Ti4Nb4Rh (I4/mmm)

The starting structure is a calculated one from the Alexandria database (agm006050607).

r2SCAN: meta-GGA DFT (our DFT code), gave the structure
HSE06: hybrid DFT (our DFT code), at the r2SCAN geometry
PBEsol: plane-wave DFT (our DFT code), relaxed for itself
PET-MAD-S 1.6: machine-learned potential, relaxed for itself

Computing times, on virtual CPUs of a shared AMD EPYC server
Method | k-points | One run
r2SCAN (our DFT code) | 10×10×10 | 84 s on 1 CPU
r2SCAN (VASP) | 10×10×10 | not given
PBEsol (our DFT code) | 10×10×10 | 63 s on 1 CPU
r2SCAN+D3(BJ) (our DFT code) | 10×10×10 | 58 s on 1 CPU
HISS (our DFT code) | 10×10×10 | 64 s on 16 CPUs
HSE06 (our DFT code) | 10×10×10 | 59 s on 16 CPUs
PET-MAD-S 1.6 | n/a | under 1 s on 1 CPU
One run is the wall time to compute the 9-atom cell from scratch, at fixed geometry with those k-points, plus any analysis of its bands, orbitals and charges, which differs between methods.

HSE06 tends to make a metal's bands too wide and its moments too large, so a GGA is often nearer to measurement. The density of states is a broadened average over interpolated bands, and can be 20% or more from the value at the Fermi level itself.

Tetragonal, I4/mmm (No. 139), with a = 9.730 Å, c = 3.203 Å
Ti 8h (0.341, 0.341, 0)
Nb 8i (0, 0.334, 0)
Rh 2a (0, 0, 0)

At 0 K, PBEsol finds it unstable against strain.

Method | Formation energy (eV/atom) | Volume per atom (Å³) | Density of states at E_F (states/eV per atom) | Highest phonon at Γ (cm⁻¹)
r2SCAN | −0.191 | 16.85 | 1.42 | n/a
HSE06 | n/a | n/a | 1.11 | n/a
PBEsol | −0.190 | 16.36 | 1.48 | 256
PET-MAD-S 1.6 | −0.222 | 16.94 | n/a | 269

It has no band gap in r2SCAN, and the states at the Fermi level are mainly Ti d and Nb d. It has none in HISS or HSE06 either.